Computed properties of LuP2O4Cl (P4/mmm)

This crystal was modelled from LuSb2O4Cl (P4/mmm) by replacing Sb by P.

We optimised the atoms and lattice with plane-wave HSE06 in our DFT code, keeping the symmetry. For comparison we relaxed it with r2SCAN (our DFT code), the machine-learned potential MACE-MPA-0 and r2SCAN+D3(BJ)-ATM (our DFT code).

Computing times, on virtual CPUs of a shared AMD EPYC server
Method | k-points | One run
HSE06 (our DFT code) | 10×10×5 | 38 s on 6 CPUs
HSE06 (VASP) | 4×4×2 | not given
r2SCAN (our DFT code) | 10×10×5 | 37 s on 1 CPU
r2SCAN+D3(BJ)-ATM (our DFT code) | 10×10×5 | 68 s on 1 CPU
MACE-MPA-0 | n/a | under 1 s on 1 CPU
One run is the wall time to compute the 8-atom cell from scratch, at fixed geometry with those k-points, plus any analysis of its bands, orbitals and charges, which differs between methods. Semilocal runs correct the energies, forces and stresses of HSE06 (VASP) for a coarse k-mesh, and a single run's time leaves them out.

A machine-learned potential finds that this structure, once disturbed, distorts and gains at least 474 meV per atom. The formation energy's elemental references include orthorhombic P.

Tetragonal, P4/mmm (No. 123), with a = 3.480 Å, c = 8.271 Å
O 4i (0, 1/2, 0.173)
Cl 1b (0, 0, 1/2)
P 2h (1/2, 1/2, 0.273)
Lu 1a (0, 0, 0)

Property | HSE06 | r2SCAN | MACE-MPA-0 | r2SCAN+D3(BJ)-ATM
Band gap (eV) | 0.62 | 0.10 | n/a | 0.07
Formation energy (eV/atom) | −1.575 | −1.717 | −1.676 | −1.763
Volume per atom (Å³) | 12.52 | 12.67 | 12.41 | 12.52
Highest phonon at Γ (cm⁻¹) | n/a | n/a | 511 | n/a

In HSE06 the gap is indirect; the valence edge is mainly Cl p, O p and P s; the conduction edge is mainly P p.

At 0 K, PBEsol in our DFT code finds it unstable, with imaginary vibration at the zone centre (down to 428i cm⁻¹).